Relaxed structures: SrCuO4

Films of SrCuO4 with (001) faces were cut to different thicknesses. Each has the bulk's composition, and bare surfaces. Indices refer to the conventional cell of the ordered crystal (P-1). The in-plane lattice was held at the bulk's, and all atoms relaxed.

SrCuO4 (P-1), relaxed in PBEsol:
{"group": "P-1", "cell": {"a": 4.487, "b": 5.655, "c": 6.248, "alpha": 78.37, "beta": 87.85, "gamma": 86.57}, "sites": [["Cu", "2i", 0.191, 0.4019, 0.6613], ["O", "2i", 0.0706, 0.7059, 0.5142], ["O", "2i", 0.2663, 0.1052, 0.8159], ["O", "2i", 0.2922, 0.5897, 0.1046], ["O", "2i", 0.4904, 0.5421, 0.7945], ["Sr", "2i", 0.2229, 0.0595, 0.2209]]}

SrCuO4 (P-1), relaxed in r2SCAN+D3(BJ):
{"group": "P-1", "cell": {"a": 4.463, "b": 5.68, "c": 6.226, "alpha": 78.01, "beta": 87.91, "gamma": 86.81}, "sites": [["Cu", "2i", 0.1922, 0.3997, 0.6598], ["O", "2i", 0.0747, 0.7042, 0.5138], ["O", "2i", 0.2681, 0.1037, 0.8121], ["O", "2i", 0.2877, 0.5921, 0.1018], ["O", "2i", 0.4947, 0.5383, 0.7922], ["Sr", "2i", 0.2223, 0.0673, 0.2197]]}

The (001) surface of SrCuO4 (P-1), 6.1 Å film, relaxed in r2SCAN:
12
Lattice="5.6902 0.0102 0 -0.2626 4.4828 0 0 0 17.8401" pbc="T T F"
O 3.381 3.225 6.538
O 2.843 2.204 7.175
O 5.43 1.277 7.335
Sr 0.449 3.511 7.316
Cu 3.853 0.862 8.015
O 2.301 0.272 8.79
O 4.394 4.063 9.05
Cu 2.842 3.473 9.826
Sr 0.556 0.814 10.524
O 1.265 3.059 10.505
O 3.852 2.131 10.665
O 3.315 1.111 11.302

The (001) surface of SrCuO4 (P-1), 6.1 Å film, relaxed in PBEsol:
12
Lattice="5.6547 0.0004 0 -0.2686 4.4788 0 0 0 17.8401" pbc="T T F"
O 3.422 3.197 6.517
O 2.851 2.185 7.126
Sr 0.434 3.494 7.348
O 5.429 1.251 7.354
Cu 3.832 0.85 8.002
O 2.281 0.269 8.776
O 4.365 4.05 9.064
Cu 2.814 3.47 9.838
Sr 0.557 0.826 10.492
O 1.217 3.068 10.486
O 3.795 2.134 10.714
O 3.224 1.122 11.323

The (001) surface of SrCuO4 (P-1), 6.1 Å film, relaxed in r2SCAN+D3(BJ):
12
Lattice="5.6787 0.0145 0 -0.2586 4.458 0 0 0 17.8401" pbc="T T F"
O 3.351 3.215 6.525
O 2.818 2.191 7.163
O 5.398 1.273 7.29
Sr 0.448 3.497 7.295
Cu 3.834 0.853 7.996
O 2.289 0.269 8.795
O 4.396 4.048 9.045
Cu 2.851 3.463 9.844
Sr 0.558 0.805 10.545
O 1.287 3.044 10.55
O 3.867 2.126 10.677
O 3.334 1.102 11.315

The (001) surface of SrCuO4 (P-1), 12.2 Å film, relaxed in r2SCAN:
24
Lattice="5.6902 0.0102 0 -0.2626 4.4828 0 0 0 23.9586" pbc="T T F"
O 3.302 3.17 6.496
O 5.363 1.277 7.238
O 2.789 2.164 7.175
Sr 0.42 3.532 7.261
Cu 3.821 0.821 7.974
O 2.292 0.225 8.822
O 4.421 4.072 9.04
Cu 2.905 3.509 9.902
Sr 0.571 0.89 10.619
O 3.935 2.141 10.716
O 1.438 3.165 10.835
O 3.378 1.16 11.358
O 4.585 3.018 12.6
O 0.834 1.003 13.123
O 4.028 2.037 13.243
Sr 1.702 3.278 13.34
Cu 5.058 0.669 14.057
O 3.542 0.106 14.919
O -0.02 3.943 15.136
Cu 4.142 3.357 15.985
Sr 1.853 0.636 16.698
O 2.599 2.901 16.721
O 5.174 2.014 16.784
O 4.661 1.008 17.463

The (001) surface of SrCuO4 (P-1), 12.2 Å film, relaxed in PBEsol:
24
Lattice="5.6547 0.0004 0 -0.2686 4.4788 0 0 0 23.9586" pbc="T T F"
O 3.312 3.171 6.493
O 5.352 1.288 7.245
O 2.782 2.172 7.16
Sr 0.404 3.55 7.283
Cu 3.802 0.835 7.976
O 2.277 0.228 8.824
O 4.407 4.082 9.05
Cu 2.895 3.509 9.911
Sr 0.597 0.895 10.615
O 3.922 2.139 10.725
O 1.427 3.168 10.854
O 3.351 1.166 11.357
O 4.555 2.994 12.602
O 0.825 0.992 13.105
O 3.984 2.021 13.234
Sr 1.654 3.265 13.344
Cu 5.011 0.651 14.048
O 3.499 0.078 14.909
O -0.025 3.931 15.135
Cu 4.104 3.325 15.983
Sr 1.847 0.609 16.676
O 2.554 2.873 16.713
O 5.124 1.988 16.798
O 4.594 0.989 17.466

The (001) surface of SrCuO4 (P-1), 12.2 Å film, relaxed in r2SCAN+D3(BJ):
24
Lattice="5.6787 0.0145 0 -0.2586 4.458 0 0 0 23.9586" pbc="T T F"
O 3.297 3.176 6.51
O 5.358 1.28 7.25
O 2.784 2.166 7.188
Sr 0.433 3.519 7.273
Cu 3.816 0.826 7.988
O 2.287 0.237 8.837
O 4.419 4.048 9.049
Cu 2.901 3.489 9.909
Sr 0.561 0.883 10.627
O 3.925 2.121 10.717
O 1.432 3.145 10.839
O 3.369 1.145 11.37
O 4.581 3.016 12.588
O 0.839 1.001 13.12
O 4.025 2.04 13.241
Sr 1.71 3.263 13.332
Cu 5.05 0.672 14.049
O 3.531 0.113 14.909
O -0.015 3.91 15.122
Cu 4.134 3.335 15.971
Sr 1.839 0.628 16.686
O 2.592 2.881 16.709
O 5.166 1.995 16.771
O 4.653 0.985 17.448

The (001) surface of SrCuO4 (P-1), 18.4 Å film, relaxed in r2SCAN:
36
Lattice="5.6902 0.0102 0 -0.2626 4.4828 0 0 0 30.0771" pbc="T T F"
O 3.306 3.171 6.493
O 5.364 1.277 7.241
O 2.79 2.166 7.171
Sr 0.417 3.531 7.26
Cu 3.819 0.821 7.972
O 2.289 0.226 8.817
O 4.415 4.069 9.038
Cu 2.897 3.508 9.898
Sr 0.561 0.894 10.613
O 3.923 2.14 10.72
O 1.426 3.167 10.826
O 3.362 1.154 11.353
O 4.558 3.005 12.614
O 0.823 1.007 13.118
O 4.01 2.016 13.252
Sr 1.702 3.293 13.321
Cu 5.054 0.649 14.057
O 3.549 0.093 14.955
O -0.008 3.918 15.122
Cu 4.176 3.371 16.02
Sr 1.838 0.717 16.756
O 5.22 2.004 16.825
O 2.718 3.003 16.959
O 4.672 1.015 17.463
O 0.178 2.857 18.724
O 2.114 0.843 19.252
O 5.307 1.88 19.357
Sr 2.98 3.116 19.464
Cu 0.643 0.502 20.179
O 4.553 4.434 21.039
O 1.251 3.784 21.26
Cu 5.411 3.199 22.105
Sr 3.123 0.479 22.817
O 3.866 2.744 22.836
O 0.75 1.844 22.906
O 0.235 0.839 23.584

The (001) surface of SrCuO4 (P-1), 18.4 Å film, relaxed in PBEsol:
36
Lattice="5.6547 0.0004 0 -0.2686 4.4788 0 0 0 30.0771" pbc="T T F"
O 3.322 3.173 6.492
O 2.788 2.176 7.156
O 5.357 1.29 7.25
Sr 0.406 3.553 7.285
Cu 3.804 0.838 7.976
O 2.278 0.233 8.82
O 4.407 4.085 9.051
Cu 2.893 3.514 9.911
Sr 0.593 0.906 10.611
O 3.917 2.147 10.737
O 1.42 3.177 10.849
O 3.344 1.166 11.355
O 4.526 2.993 12.621
O 0.816 1.012 13.1
O 3.969 2.009 13.248
Sr 1.66 3.296 13.327
Cu 5.013 0.645 14.052
O 3.515 0.076 14.955
O -0.004 3.924 15.122
Cu 4.153 3.355 16.025
Sr 1.851 0.704 16.75
O 5.197 1.992 16.829
O 2.696 2.988 16.977
O 4.64 1.008 17.457
O 0.167 2.834 18.723
O 2.091 0.823 19.228
O 5.249 1.853 19.34
Sr 2.918 3.094 19.466
Cu 0.619 0.486 20.166
O 4.491 4.395 21.026
O 1.233 3.767 21.257
Cu 5.362 3.163 22.101
Sr 3.106 0.447 22.792
O 3.809 2.71 22.827
O 0.724 1.824 22.921
O 0.19 0.827 23.585

The (001) surface of SrCuO4 (P-1), 18.4 Å film, relaxed in r2SCAN+D3(BJ):
36
Lattice="5.6787 0.0145 0 -0.2586 4.458 0 0 0 30.0771" pbc="T T F"
O 3.284 3.177 6.527
O 2.77 2.168 7.203
O 5.345 1.282 7.269
Sr 0.418 3.52 7.29
Cu 3.802 0.828 8.004
O 2.272 0.239 8.852
O 4.403 4.049 9.067
Cu 2.883 3.491 9.925
Sr 0.543 0.889 10.643
O 3.905 2.123 10.741
O 1.411 3.149 10.848
O 3.347 1.141 11.385
O 4.558 3.006 12.614
O 0.832 1.011 13.135
O 4.012 2.025 13.269
Sr 1.713 3.282 13.331
Cu 5.049 0.657 14.067
O 3.54 0.105 14.956
O -0.003 3.886 15.121
Cu 4.166 3.348 16.011
Sr 1.823 0.709 16.746
O 5.203 1.981 16.808
O 2.704 2.98 16.942
O 4.657 0.999 17.463
O 0.19 2.85 18.692
O 2.125 0.842 19.229
O 5.31 1.883 19.336
Sr 2.993 3.102 19.434
Cu 0.653 0.5 20.152
O 4.553 4.415 21.01
O 1.265 3.752 21.225
Cu 5.413 3.178 22.073
Sr 3.118 0.47 22.787
O 3.87 2.723 22.808
O 0.766 1.823 22.874
O 0.252 0.813 23.551
